Relaxed structures: MgInVCl6

One point defect at a time was put into MgInVCl6: Cl vacancy; V interstitial. The perfect cell has 27 atoms. Its lattice was held, and the atoms relaxed.

MgInVCl6 (P312), spin-polarized, relaxed in r2SCAN (doubtful: the run may have ended in a false, metastable or unconverged electronic or spin state):
{"group": "P312", "cell": {"a": 6.391, "c": 6.477}, "sites": [["Cl", "6l", 0.3438, 0.0438, 0.7843], ["In", "1d", "1/3", "2/3", 0.5], ["Mg", "1a", 0, 0, 0], ["V", "1e", "2/3", "1/3", 0]]}

A neutral Cl vacancy in MgInVCl6 (P312), 27-atom cell, spin-polarized, relaxed in r2SCAN:
26
Lattice="6.3907 0 6.477 -3.1954 5.5345 6.477 -3.1954 -5.5345 6.477" pbc="T T T"
Cl -0.66 -1.841 4.916
Cl -1.339 1.551 5.18
Mg -0.378 -0.174 6.608
V -3.249 1.903 6.609
Cl 1.348 1.373 7.403
Cl -2.012 -3.735 7.683
Cl 0.749 -1.943 7.832
Cl 4.484 0.356 7.941
Cl -2.321 3.706 7.905
Cl -2.13 0.323 8.129
In 0.243 3.351 9.439
In 3.158 -1.719 9.704
In -3.196 -1.95 9.856
Cl 1.894 -4.009 11.439
Cl -4.36 0.299 11.442
Cl -0.683 -1.866 11.547
Cl -1.187 1.682 11.551
Cl 2.36 3.631 11.639
Cl 2.043 0.228 11.731
V -3.19 1.841 12.844
Mg -6.347 0.003 12.936
V 0.26 -3.494 13.029
Mg -0.043 0.071 13.006
Cl -2.154 0.234 14.289
Cl 1.18 1.722 14.444
Cl 0.67 -1.791 14.551

A neutral Cl vacancy in MgInVCl6 (P312), 27-atom cell, spin-polarized, relaxed in PBEsol:
26
Lattice="6.3151 0 6.7025 -3.1575 5.469 6.7025 -3.1575 -5.469 6.7025" pbc="T T T"
Cl -0.705 -1.837 5.145
Cl -1.267 1.601 5.426
Mg -0.361 -0.158 6.835
V -3.205 1.861 6.814
Cl 1.322 1.424 7.761
Cl -1.964 -3.662 7.888
Cl 0.849 -1.917 7.97
Cl -2.291 3.631 8.128
Cl 4.416 0.341 8.195
Cl -2.143 0.31 8.333
In 0.208 3.361 9.772
In 3.116 -1.729 10.045
In -3.126 -1.919 10.188
Cl 1.829 -3.94 11.947
Cl -4.292 0.251 11.893
Cl -1.194 1.646 11.939
Cl -0.72 -1.899 12.063
Cl 2.308 3.557 12.078
Cl 2.069 0.187 12.191
V -3.155 1.825 13.267
Mg -6.268 -0.011 13.382
Mg -0.046 0.079 13.44
V 0.242 -3.464 13.557
Cl -2.151 0.225 14.715
Cl 1.148 1.755 14.846
Cl 0.696 -1.767 15.012

A neutral V interstitial in MgInVCl6 (P312), 27-atom cell, spin-polarized, relaxed in r2SCAN:
28
Lattice="6.3907 0 6.477 -3.1954 5.5345 6.477 -3.1954 -5.5345 6.477" pbc="T T T"
Cl -0.781 -1.981 5.073
Cl 1.956 0.132 5.112
Cl -1.069 1.674 5.148
V 0 -0.167 6.477
V -3.191 1.701 6.479
V 3.191 1.701 6.475
Mg 0 3.576 6.477
Cl -1.956 0.132 7.842
Cl 1.069 1.674 7.806
Cl -2.144 3.534 7.813
Cl -1.968 -4.081 7.859
Cl 0.781 -1.981 7.881
Cl 4.35 0.131 7.927
In -3.209 -1.977 9.257
In 3.195 -1.991 9.716
In 0.014 3.558 10.174
Cl 1.933 -4.056 11.503
Cl 2.041 0.131 11.504
Cl -1.051 -2 11.618
Cl -4.263 -0.096 11.619
Cl -1.228 1.454 11.572
Cl 2.453 3.54 11.58
Mg 0.082 -0.089 12.948
V -3.195 1.717 12.954
Mg 3.114 5.446 12.96
Cl 0.742 -1.995 14.328
Cl -2.128 -0.096 14.289
Cl 1.262 1.478 14.405

A neutral V interstitial in MgInVCl6 (P312), 27-atom cell, spin-polarized, relaxed in PBEsol:
28
Lattice="6.3151 0 6.7025 -3.1575 5.469 6.7025 -3.1575 -5.469 6.7025" pbc="T T T"
Cl -0.814 -1.957 5.346
Cl 1.952 0.08 5.368
Cl -1.052 1.637 5.383
V 0 -0.167 6.702
V -3.13 1.673 6.705
V 3.13 1.673 6.7
Mg 0 3.538 6.702
Cl -1.952 0.08 8.037
Cl 1.052 1.637 8.022
Cl -2.118 3.47 8.041
Cl -1.946 -3.979 8.08
Cl 0.814 -1.957 8.059
Cl 4.242 0.113 8.143
In -3.198 -1.954 9.646
In 3.158 -1.979 10.054
In 0.041 3.515 10.462
Cl 1.888 -3.964 11.976
Cl 2.073 0.113 11.965
Cl -1.212 1.49 12.027
Cl -1.039 -1.999 12.067
Cl -4.207 -0.069 12.079
Cl 2.4 3.476 12.052
Mg 0.097 -0.076 13.385
V -3.158 1.707 13.405
Mg 3.06 5.394 13.425
Cl -2.108 -0.069 14.731
Cl 0.758 -1.993 14.758
Cl 1.27 1.505 14.833
